Ti6BGa2 (P-62m)

Ti6BGa2 was derived from Ti6BSi2 (P-62m) by replacing Si by Ga.

How was it computed?
We optimised the atoms and lattice with plane-wave PBEsol in VASP, keeping the symmetry. For comparison we relaxed it with the machine-learned potential PET-OMAD-S, r2SCAN (our DFT code) and PBE (our DFT code).

Computing times, on virtual CPUs of a shared Intel Xeon (Granite Rapids) server
Method | k-points | One run
PBEsol (VASP) | 6×6×10 | not given
PBE (our DFT code) | 6×6×10 | 29 s on 1 CPU
r2SCAN (our DFT code) | 6×6×10 | 76 s on 1 CPU
PET-OMAD-S | n/a | under 1 s on 1 CPU
One run is the wall time to compute the 9-atom cell from scratch, at fixed geometry with those k-points, plus any analysis of its bands, orbitals and charges, which differs between methods.

The density of states is a broadened average over interpolated bands, and can be 20% or more from the value at the Fermi level itself.

What does the calculation predict?
Method | Formation energy (eV/atom) | Volume per atom (Å³) | Bulk modulus (GPa) | Density of states within 0.4 eV of E_F (states/eV per atom)
PBEsol | −0.466 | 14.90 | n/a | 1.06
PET-OMAD-S | −0.466 | 14.88 | 124 | n/a
r2SCAN | −0.497 | 15.23 | n/a | 0.92
PBE | −0.436 | 15.41 | n/a | 1.07

It has no band gap in PBEsol, and the states at the Fermi level are mainly Ti d.

What is known of its stability?
At 0 K, PET-OMAD-S finds no imaginary vibration in a supercell of 18 atoms.

Where are the atoms?
{"space_group": "P-62m (No. 189)", "abc_angstrom": [6.936, 6.936, 3.218], "angles": [90, 90, 120], "sites": [["B", "1a", 0, 0, 0], ["Ga", "2d", 0.3333, 0.6667, 0.5], ["Ti", "3g", 0, 0.2355, 0.5], ["Ti", "3f", 0, 0.6113, 0]]}